Crystal record: Bi3Cr2MnO9 (Cmc21)

The starting structure is that of InMnO3 (Cmc21), with the Mn on one of its sites replaced by Cr, and In replaced by Bi.

Method
VASP relaxed the atoms and the lattice in PBE+U, with PBE PAW potentials (O, Cr_pv, Mn_pv, Bi), a 520 eV cutoff, Gaussian smearing of 0.05 eV, U = 3.7 eV on Cr d, U = 3.9 eV on Mn d and 4×4×2 k-points along the computed cell's own vectors. r2SCAN was run once at that geometry, with no U, from the same starting spins. Its potential for Cr has the 3p shell in the core. The spins are collinear and spin–orbit coupling is left out, so no moment has an orbital part. An atom's moment is the part within a sphere round it, so the atoms' moments needn't add up to the cell's. In a test, such moments on V to Ni lay typically 0.2 to 0.4 μB from measured ordered moments. In a test, a search of spin orders like the one below ended with antiparallel spins for three in four known antiferromagnets, and with parallel ones for seven in eight ferromagnets.

Computing times, on virtual CPUs of a shared server
Method | k-points | Work | Runs | Total CPU time
PBE+U (VASP) | 4×4×2 | 1 cell of 30 atoms, relaxed | 6 | 4.9 h
r2SCAN (VASP) | 4×4×2 | 1 cell of 30 atoms, fixed geometry | 1 | 1.9 h
A total includes any relaxation, mostly from another method's geometry, and further runs for band edges, spin states, other properties or references, whose cells and meshes can differ.

The atoms moved far, or the cell changed much in shape, as it relaxed. So its bonds may not be those of the starting structure. The PBE+U formation energy is against the pure elements, each relaxed by the same method but with no U on Cr or Mn. It includes the fitted corrections of Wang et al. (2021) that the Materials Project uses: −0.687 eV for each O, −1.999 eV for each Cr and −1.668 eV for each Mn. In a test on known compounds, such values lay typically 0.05 eV per atom from measured enthalpies, and over 0.18 in one case of ten. It doesn't show whether the crystal is stable against other compounds.

Structure
The crystal is orthorhombic (Cmc21). Its 30-atom cell in fractional coordinates:
a, b, c = 6.447, 6.447, 12.098 Å; α, β, γ = 90°, 90°, 58.04°
O 0.2955 0.7045 0.5369
O 0.7045 0.2955 0.0369
O 0.824 0.8264 0.4899
O 0.1736 0.176 0.4899
O 0.176 0.1736 0.9899
O 0.8264 0.824 0.9899
O 0.8107 0.1893 0.3579
O 0.2131 0.4854 0.346
O 0.5146 0.7869 0.346
O 0.1893 0.8107 0.8579
O 0.7869 0.5146 0.846
O 0.4854 0.2131 0.846
O 0.1509 0.8491 0.1598
O 0.8703 0.509 0.1683
O 0.491 0.1297 0.1683
O 0.8491 0.1509 0.6598
O 0.1297 0.491 0.6683
O 0.509 0.8703 0.6683
Cr 0.1471 0.5133 0.5067
Cr 0.4867 0.8529 0.5067
Cr 0.8529 0.4867 0.0067
Cr 0.5133 0.1471 0.0067
Mn 0.058 0.942 0.0055
Mn 0.942 0.058 0.5055
Bi 0.517 0.483 0.2397
Bi 0.483 0.517 0.7397
Bi 0.8396 0.8253 0.2686
Bi 0.1747 0.1604 0.2686
Bi 0.1604 0.1747 0.7686
Bi 0.8253 0.8396 0.7686

Spin moments in μB, in the same order of atoms:
PBE+U: 0.01 0.01 −0.08 −0.08 −0.08 −0.08 −0.02 −0.01 −0.01 −0.02 −0.01 −0.01 −0.01 −0.01 −0.01 −0.01 −0.01 −0.01 2.91 2.91 2.91 2.91 3.95 3.95 0.02 0.02 0.03 0.03 0.03 0.03
r2SCAN: 0.05 0.05 −0.04 −0.04 −0.04 −0.04 0.01 0.01 0.01 0.01 0.01 0.01 0.03 0.00 0.00 0.03 0.00 0.00 2.84 2.84 2.84 2.84 3.81 3.81 0.03 0.03 0.03 0.03 0.03 0.03

Results
Net spin moment of the 30-atom cell: PBE+U gives 20.00 μB, r2SCAN gives 20.00 μB
Formation energy: PBE+U gives −1.816 eV/atom
Volume: PBE+U gives 14.22 Å³ per atom

In PBE+U the state given has parallel spins, and a gap at the computed k-points. Its spins started with sizes of 4 μB on Cr and 5 μB on Mn. The crystal was first relaxed from a start with parallel spins, and two other patterns of signs were then tried at that geometry. The first state is the one given. The nearest other had antiparallel spins that cancel, and lay within 1 meV per atom of Cr or Mn of it, above or below. So small a difference leaves the true order open. The relaxation kept the symmetry of the atoms and their starting spins. Any distortions of under 0.02 Å were then averaged out.